TaNb3P2N2 (Pm)

This crystal was derived from TaNb3N4 (Pmm2; itself made from NbN by substitution) by replacing 50% of the N by P in an ordered pattern.

Structure relaxed by r2SCAN in our DFT code. Relaxed separately: PBEsol (Quantum ESPRESSO) and the machine-learned potential PET-OMat-S.

Computing times, on virtual CPUs of a shared Intel Xeon (Granite Rapids) server
Method | k-points | One run
r2SCAN (our DFT code) | 13×7×8 | 4.2 min on 2 CPUs
r2SCAN (VASP) | 13×7×8 | not given
PBEsol (Quantum ESPRESSO) | 13×7×8 | not given
revTPSS (VASP) | 13×7×8 | not given
HSEsol (our DFT code) | 7×4×4 | 3.4 min on 2 CPUs
PET-OMat-S | n/a | under 1 s on 1 CPU
One run is the wall time to compute the 8-atom cell from scratch, at fixed geometry with those k-points, plus any analysis of its bands, orbitals and charges, which differs between methods.

An atom moved by 1.0 Å as the cell relaxed, so its bonds may not be those that it was built with. The formation energy's elemental references include orthorhombic P. The density of states is a broadened average over interpolated bands, and can be 20% or more from the value at the Fermi level itself.

Formation energy (eV/atom): r2SCAN gives −1.046, PBEsol gives −1.090, PET-OMat-S gives −0.895
Volume per atom (Å³): r2SCAN gives 13.53, PBEsol gives 13.21, PET-OMat-S gives 13.76
Bulk modulus (GPa): PET-OMat-S gives 210
Density of states within 0.4 eV of E_F (states/eV per atom): r2SCAN gives 0.39, PBEsol gives 0.41

It has no band gap in r2SCAN, and the states at the Fermi level are mainly Nb d.

At 0 K, PET-OMat-S finds no imaginary vibration in a supercell of 32 atoms.

The crystal is monoclinic (Pm). Its primitive cell in POSCAR format:
TaNb3P2N2
1.0
3.1709 0 0
0 6.5117 -0.0005
0 -0.0007 5.2427
P N Nb Ta
2 2 3 1
Direct
0.5 0.7014 0.1912
0 0.2975 0.6926
0.5 0.1708 0.2244
0 0.8305 0.7294
0 0.3941 0.191
0 0.9857 0.3895
0.5 0.6061 0.6922
0.5 0.014 0.8896